Relaxed structures: NiAl2

Biaxial strain was applied to NiAl2 in the (0001) plane. Positive strain is tensile. The atoms and the rest of the lattice relaxed, so that the only stress is the imposed one.

NiAl2 (P-3m1), relaxed in MS2 (VASP):
{"group": "P-3m1", "cell": {"a": 2.774, "c": 6.051}, "sites": [["Al", "2d", "1/3", "2/3", 0.6929], ["Ni", "1a", 0, 0, 0]]}

NiAl2 (P-3m1), +0.5% biaxial strain in the (0001) plane, relaxed in r2SCAN (VASP):
{"group": "P-3m1", "cell": {"a": 2.784, "c": 6.045}, "sites": [["Al", "2d", "1/3", "2/3", 0.6924], ["Ni", "1a", 0, 0, 0]]}

NiAl2 (P-3m1), +0.5% biaxial strain in the (0001) plane, relaxed in PBEsol (VASP):
{"group": "P-3m1", "cell": {"a": 2.795, "c": 6.035}, "sites": [["Al", "2d", "1/3", "2/3", 0.6934], ["Ni", "1a", 0, 0, 0]]}

NiAl2 (P-3m1), +0.5% biaxial strain in the (0001) plane, relaxed in MS2 (VASP):
{"group": "P-3m1", "cell": {"a": 2.788, "c": 6.039}, "sites": [["Al", "2d", "1/3", "2/3", 0.6932], ["Ni", "1a", 0, 0, 0]]}

NiAl2 (P-3m1), +1% biaxial strain in the (0001) plane, relaxed in r2SCAN (VASP):
{"group": "P-3m1", "cell": {"a": 2.797, "c": 6.035}, "sites": [["Al", "2d", "1/3", "2/3", 0.6927], ["Ni", "1a", 0, 0, 0]]}

NiAl2 (P-3m1), +1% biaxial strain in the (0001) plane, relaxed in PBEsol (VASP):
{"group": "P-3m1", "cell": {"a": 2.809, "c": 6.023}, "sites": [["Al", "2d", "1/3", "2/3", 0.6937], ["Ni", "1a", 0, 0, 0]]}

NiAl2 (P-3m1), +1% biaxial strain in the (0001) plane, relaxed in MS2 (VASP):
{"group": "P-3m1", "cell": {"a": 2.802, "c": 6.026}, "sites": [["Al", "2d", "1/3", "2/3", 0.6934], ["Ni", "1a", 0, 0, 0]]}

NiAl2 (P-3m1), +1.5% biaxial strain in the (0001) plane, relaxed in r2SCAN (VASP):
{"group": "P-3m1", "cell": {"a": 2.811, "c": 6.024}, "sites": [["Al", "2d", "1/3", "2/3", 0.6929], ["Ni", "1a", 0, 0, 0]]}

NiAl2 (P-3m1), +1.5% biaxial strain in the (0001) plane, relaxed in PBEsol (VASP):
{"group": "P-3m1", "cell": {"a": 2.823, "c": 6.01}, "sites": [["Al", "2d", "1/3", "2/3", 0.6939], ["Ni", "1a", 0, 0, 0]]}

NiAl2 (P-3m1), +1.5% biaxial strain in the (0001) plane, relaxed in MS2 (VASP):
{"group": "P-3m1", "cell": {"a": 2.816, "c": 6.015}, "sites": [["Al", "2d", "1/3", "2/3", 0.6937], ["Ni", "1a", 0, 0, 0]]}

NiAl2 (P-3m1), +1.5% biaxial strain in the (0001) plane, other dimensions held, relaxed in r2SCAN (VASP):
{"group": "P-3m1", "cell": {"a": 2.811, "c": 6.055}, "sites": [["Al", "2d", "1/3", "2/3", 0.6932], ["Ni", "1a", 0, 0, 0]]}

NiAl2 (P-3m1), +1.5% biaxial strain in the (0001) plane, other dimensions held, relaxed in PBEsol (VASP):
{"group": "P-3m1", "cell": {"a": 2.823, "c": 6.047}, "sites": [["Al", "2d", "1/3", "2/3", 0.6943], ["Ni", "1a", 0, 0, 0]]}

NiAl2 (P-3m1), +1.5% biaxial strain in the (0001) plane, other dimensions held, relaxed in MS2 (VASP):
{"group": "P-3m1", "cell": {"a": 2.816, "c": 6.051}, "sites": [["Al", "2d", "1/3", "2/3", 0.694], ["Ni", "1a", 0, 0, 0]]}
